Relaxed structures: MnGaAlS4

A uniaxial stress strained a sheet of MnGaAlS4 in its plane, at right angles to a shortest lattice vector. Positive strain is tensile. The atoms and the rest of the lattice relaxed, so that the only stress is the imposed one.

A sheet of MnGaAlS4, +1.5% uniaxial strain in its plane, at right angles to a shortest lattice vector, spin-polarized, relaxed in PBE (GPAW):
7
Lattice="0 3.6702 0 -3.2468 -1.8351 0 0 0 22.2554" pbc="T T F"
S -0.055 0 6.551
Mn -2.2 0 7.43
S -2.171 0 9.862
Ga -0.018 0 11.088
S -1.089 1.835 12.545
Al -1.028 1.835 14.745
S -3.18 1.835 15.699

A sheet of MnGaAlS4, +3% uniaxial strain in its plane, at right angles to a shortest lattice vector, spin-polarized, relaxed in PBE (GPAW):
7
Lattice="0 3.6514 0 -3.2948 -1.8257 0 0 0 22.2554" pbc="T T F"
S -0.102 0 6.575
Mn -2.262 0 7.432
S -2.212 0 9.868
Ga -0.037 0 11.085
S -1.107 1.826 12.54
Al -0.994 1.826 14.739
S -3.17 1.826 15.682

A sheet of MnGaAlS4, +4.5% uniaxial strain in its plane, at right angles to a shortest lattice vector, spin-polarized, relaxed in PBE (GPAW):
7
Lattice="0 3.6326 0 -3.3428 -1.8163 0 0 0 22.2554" pbc="T T F"
S -0.15 0 6.598
Mn -2.325 0 7.432
S -2.256 0 9.874
Ga -0.062 0 11.082
S -1.124 1.816 12.536
Al -0.955 1.816 14.733
S -3.155 1.816 15.664

A sheet of MnGaAlS4, +4.5% uniaxial strain in its plane, at right angles to a shortest lattice vector, other dimensions held, spin-polarized, relaxed in PBE (GPAW):
7
Lattice="0 3.6937 0 -3.3428 -1.8468 0 0 0 22.2554" pbc="T T F"
S -0.11 0 6.635
Mn -2.3 0 7.436
S -2.248 0 9.881
Ga -0.044 0 11.079
S -1.12 1.847 12.524
Al -0.999 1.847 14.725
S -3.207 1.847 15.64
